Relaxed structures: TaNbN

Biaxial strain was applied to TaNbN in the (001) plane. Positive strain is tensile. Indices refer to the conventional cell of the ordered crystal (Cm). On the hexagonal axes of the simpler crystal in which Nb and Ta aren't told apart, (001) is of the type {0001}. The atoms and the rest of the lattice relaxed, so that the only stress is the imposed one.

TaNbN (Cm), +1.5% biaxial strain in the (001) plane, relaxed in PBEsol (Quantum ESPRESSO):
{"group": "Cm", "cell": {"a": 5.339, "b": 9.249, "c": 4.868, "beta": 90.0}, "sites": [["N", "2a", 0.4965, 0.5, 0.0004], ["N", "4b", 0.0006, 0.3333, 0.4994], ["Nb", "2a", 0.3328, 0, 0.2469], ["Nb", "4b", 0.1671, 0.1662, 0.7526], ["Ta", "2a", 0.1671, 0.5, 0.7497], ["Ta", "4b", 0.3341, 0.3333, 0.2496]]}

TaNbN (Cm), +3% biaxial strain in the (001) plane, relaxed in PBEsol (Quantum ESPRESSO):
{"group": "Cm", "cell": {"a": 5.418, "b": 9.386, "c": 4.81, "beta": 90.0}, "sites": [["N", "2a", 0.4961, 0.5, 0.0006], ["N", "4b", 0.0007, 0.3333, 0.4993], ["Nb", "2a", 0.3322, 0, 0.2475], ["Nb", "4b", 0.1668, 0.1659, 0.7519], ["Ta", "2a", 0.1677, 0.5, 0.7489], ["Ta", "4b", 0.3344, 0.3335, 0.2504]]}

TaNbN (Cm), +4.5% biaxial strain in the (001) plane, relaxed in PBEsol (Quantum ESPRESSO):
{"group": "Cm", "cell": {"a": 5.497, "b": 9.522, "c": 4.756, "beta": 90.01}, "sites": [["N", "2a", 0.4957, 0.5, 0.0009], ["N", "4b", 0.0009, 0.3333, 0.4991], ["Nb", "2a", 0.3317, 0, 0.248], ["Nb", "4b", 0.1666, 0.1655, 0.7512], ["Ta", "2a", 0.1683, 0.5, 0.748], ["Ta", "4b", 0.3346, 0.3337, 0.2512]]}

TaNbN (Cm), +4.5% biaxial strain in the (001) plane, other dimensions held, relaxed in PBEsol (Quantum ESPRESSO):
{"group": "Cm", "cell": {"a": 5.497, "b": 9.522, "c": 4.93, "beta": 90.01}, "sites": [["N", "2a", 0.4954, 0.5, 0.0008], ["N", "4b", 0.0009, 0.3333, 0.499], ["Nb", "2a", 0.3318, 0, 0.2481], ["Nb", "4b", 0.1666, 0.1656, 0.7512], ["Ta", "2a", 0.1686, 0.5, 0.7475], ["Ta", "4b", 0.3347, 0.3339, 0.2516]]}
